Relaxed structures: ZrB12

Biaxial strain was applied to ZrB12 in the (111) plane. Positive strain is tensile. The atoms and the rest of the lattice relaxed, so that the only stress is the imposed one.

ZrB12 (Fm-3m), relaxed in r2SCAN (our DFT code):
{"group": "Fm-3m", "cell": {"a": 7.392}, "sites": [["B", "48i", 0, 0.1696, 0.3304], ["Zr", "4a", 0, 0, 0]]}

ZrB12 (Fm-3m), relaxed in OFR2 (VASP):
{"group": "Fm-3m", "cell": {"a": 7.41}, "sites": [["B", "48i", 0, 0.1698, 0.3302], ["Zr", "4a", 0, 0, 0]]}

ZrB12 (Fm-3m), -1.2% biaxial strain in the (111) plane, relaxed in r2SCAN (our DFT code):
{"group": "R-3m", "cell": {"a": 5.164, "c": 12.832}, "sites": [["B", "18g", 0, 0.3393, 0.5], ["B", "18h", 0.1064, 0.5532, 0.0538], ["Zr", "3a", 0, 0, 0]]}

ZrB12 (Fm-3m), -1.2% biaxial strain in the (111) plane, relaxed in PBEsol (our DFT code):
{"group": "R-3m", "cell": {"a": 5.145, "c": 12.789}, "sites": [["B", "18g", 0, 0.3391, 0.5], ["B", "18h", 0.1064, 0.5532, 0.0538], ["Zr", "3a", 0, 0, 0]]}

ZrB12 (Fm-3m), -1.2% biaxial strain in the (111) plane, relaxed in OFR2 (VASP):
{"group": "R-3m", "cell": {"a": 5.177, "c": 12.866}, "sites": [["B", "18g", 0, 0.3396, 0.5], ["B", "18h", 0.1061, 0.553, 0.0536], ["Zr", "3a", 0, 0, 0]]}

ZrB12 (Fm-3m), -1.2% biaxial strain in the (111) plane, relaxed in HSE06 (our DFT code):
{"group": "R-3m", "cell": {"a": 5.147, "c": 12.79}, "sites": [["B", "18g", 0, 0.3392, 0.5], ["B", "18h", 0.1064, 0.5532, 0.0538], ["Zr", "3a", 0, 0, 0]]}

ZrB12 (Fm-3m), +1.2% biaxial strain in the (111) plane, relaxed in r2SCAN (our DFT code):
{"group": "R-3m", "cell": {"a": 5.29, "c": 12.775}, "sites": [["B", "18g", 0, 0.3392, 0.5], ["B", "18h", 0.1079, 0.5539, 0.0534], ["Zr", "3a", 0, 0, 0]]}

ZrB12 (Fm-3m), +1.2% biaxial strain in the (111) plane, relaxed in PBEsol (our DFT code):
{"group": "R-3m", "cell": {"a": 5.27, "c": 12.723}, "sites": [["B", "18g", 0, 0.339, 0.5], ["B", "18h", 0.1082, 0.5541, 0.0535], ["Zr", "3a", 0, 0, 0]]}

ZrB12 (Fm-3m), +1.2% biaxial strain in the (111) plane, relaxed in OFR2 (VASP):
{"group": "R-3m", "cell": {"a": 5.302, "c": 12.803}, "sites": [["B", "18g", 0, 0.3396, 0.5], ["B", "18h", 0.1076, 0.5538, 0.0533], ["Zr", "3a", 0, 0, 0]]}

ZrB12 (Fm-3m), +1.2% biaxial strain in the (111) plane, relaxed in HSE06 (our DFT code):
{"group": "R-3m", "cell": {"a": 5.272, "c": 12.731}, "sites": [["B", "18g", 0, 0.3391, 0.5], ["B", "18h", 0.108, 0.554, 0.0534], ["Zr", "3a", 0, 0, 0]]}

ZrB12 (Fm-3m), +2.4% biaxial strain in the (111) plane, relaxed in r2SCAN (our DFT code):
{"group": "R-3m", "cell": {"a": 5.352, "c": 12.747}, "sites": [["B", "18g", 0, 0.3391, 0.5], ["B", "18h", 0.1085, 0.5542, 0.0533], ["Zr", "3a", 0, 0, 0]]}

ZrB12 (Fm-3m), +2.4% biaxial strain in the (111) plane, relaxed in PBEsol (our DFT code):
{"group": "R-3m", "cell": {"a": 5.332, "c": 12.691}, "sites": [["B", "18g", 0, 0.3389, 0.5], ["B", "18h", 0.1089, 0.5545, 0.0533], ["Zr", "3a", 0, 0, 0]]}

ZrB12 (Fm-3m), +2.4% biaxial strain in the (111) plane, relaxed in OFR2 (VASP):
{"group": "R-3m", "cell": {"a": 5.365, "c": 12.773}, "sites": [["B", "18g", 0, 0.3396, 0.5], ["B", "18h", 0.1083, 0.5541, 0.0531], ["Zr", "3a", 0, 0, 0]]}

ZrB12 (Fm-3m), +2.4% biaxial strain in the (111) plane, relaxed in HSE06 (our DFT code):
{"group": "R-3m", "cell": {"a": 5.334, "c": 12.702}, "sites": [["B", "18g", 0, 0.339, 0.5], ["B", "18h", 0.1086, 0.5543, 0.0533], ["Zr", "3a", 0, 0, 0]]}

ZrB12 (Fm-3m), +2.4% biaxial strain in the (111) plane, other dimensions held, relaxed in r2SCAN (our DFT code):
{"group": "R-3m", "cell": {"a": 5.352, "c": 12.803}, "sites": [["B", "18g", 0, 0.3391, 0.5], ["B", "18h", 0.1083, 0.5541, 0.0533], ["Zr", "3a", 0, 0, 0]]}

ZrB12 (Fm-3m), +2.4% biaxial strain in the (111) plane, other dimensions held, relaxed in PBEsol (our DFT code):
{"group": "R-3m", "cell": {"a": 5.332, "c": 12.756}, "sites": [["B", "18g", 0, 0.3389, 0.5], ["B", "18h", 0.1086, 0.5543, 0.0534], ["Zr", "3a", 0, 0, 0]]}

ZrB12 (Fm-3m), +2.4% biaxial strain in the (111) plane, other dimensions held, relaxed in OFR2 (VASP):
{"group": "R-3m", "cell": {"a": 5.365, "c": 12.834}, "sites": [["B", "18g", 0, 0.3396, 0.5], ["B", "18h", 0.108, 0.554, 0.0532], ["Zr", "3a", 0, 0, 0]]}

ZrB12 (Fm-3m), +2.4% biaxial strain in the (111) plane, other dimensions held, relaxed in HSE06 (our DFT code):
{"group": "R-3m", "cell": {"a": 5.334, "c": 12.76}, "sites": [["B", "18g", 0, 0.339, 0.5], ["B", "18h", 0.1084, 0.5542, 0.0533], ["Zr", "3a", 0, 0, 0]]}
